Relaxed structures: In2TaNbN4

The amount of C in In2TaNbN4 was varied, by putting it in place of one N atom (next to 3 In and 3 Nb) in cells of 32 and 8 atoms. In each cell the atoms and the lattice relaxed.

C substituting for N (next to 3 In and 3 Nb) in In2TaNbN4 (P-6m2), 6.25% C, relaxed in r2SCAN (VASP):
{"group": "P3m1", "cell": {"a": 6.215, "c": 11.113}, "sites": [["C", "1a", 0, 0, 0.8783], ["In", "1c", "2/3", "1/3", 0.2471], ["In", "1c", "2/3", "1/3", 0.7509], ["In", "3d", 0.165, 0.3301, 0.7535], ["In", "3d", 0.1667, 0.3333, 0.2487], ["N", "1a", 0, 0, 0.1239], ["N", "1b", "1/3", "2/3", 0.3791], ["N", "1b", "1/3", "2/3", 0.622], ["N", "3d", 0.0023, 0.5012, 0.1236], ["N", "3d", 0.3339, 0.167, 0.3778], ["N", "3d", 0.3356, 0.1678, 0.6176], ["N", "3d", 0.5014, 0.0027, 0.8792], ["Nb", "1b", "1/3", "2/3", 0.9998], ["Nb", "3d", 0.3324, 0.1662, 0.9999], ["Ta", "1a", 0, 0, 0.4995], ["Ta", "3d", 0.5002, 0.0003, 0.4995]]}

C substituting for N (next to 3 In and 3 Nb) in In2TaNbN4 (P-6m2), 6.25% C, relaxed in PBEsol (Quantum ESPRESSO):
{"group": "P3m1", "cell": {"a": 6.178, "c": 11.057}, "sites": [["C", "1a", 0, 0, 0.8788], ["In", "1c", "2/3", "1/3", 0.2472], ["In", "1c", "2/3", "1/3", 0.7508], ["In", "3d", 0.1651, 0.3302, 0.7536], ["In", "3d", 0.1666, 0.3332, 0.2487], ["N", "1a", 0, 0, 0.1223], ["N", "1b", "1/3", "2/3", 0.3801], ["N", "1b", "1/3", "2/3", 0.6206], ["N", "3d", 0.0026, 0.5013, 0.1222], ["N", "3d", 0.3339, 0.167, 0.3789], ["N", "3d", 0.3353, 0.1677, 0.6163], ["N", "3d", 0.5016, 0.0032, 0.8811], ["Nb", "1b", "1/3", "2/3", 0.9997], ["Nb", "3d", 0.3329, 0.1664, 0.0002], ["Ta", "1a", 0, 0, 0.4996], ["Ta", "3d", 0.5001, 0.0002, 0.4994]]}

C substituting for N (next to 3 In and 3 Nb) in In2TaNbN4 (P-6m2), 25% C, relaxed in r2SCAN (VASP):
8
Lattice="3.1358 0 0 -1.5679 2.7156 0 0 0 11.1018" pbc="T T T"
N 1.568 0.905 1.384
In 0 0 2.742
N 0 1.81 4.199
Ta 1.568 0.905 5.536
N 0 1.81 6.806
In 0 0 8.402
C 1.568 0.905 9.815
Nb 0 1.81 11.074

C substituting for N (next to 3 In and 3 Nb) in In2TaNbN4 (P-6m2), 25% C, relaxed in PBEsol (Quantum ESPRESSO):
8
Lattice="3.1175 0 0 -1.5587 2.6998 0 0 0 11.0416" pbc="T T T"
N 1.559 0.9 1.36
In 0 0 2.728
N 0 1.8 4.186
Ta 1.559 0.9 5.506
N 0 1.8 6.753
In 0 0 8.365
C 1.559 0.9 9.767
Nb 0 1.8 11.021
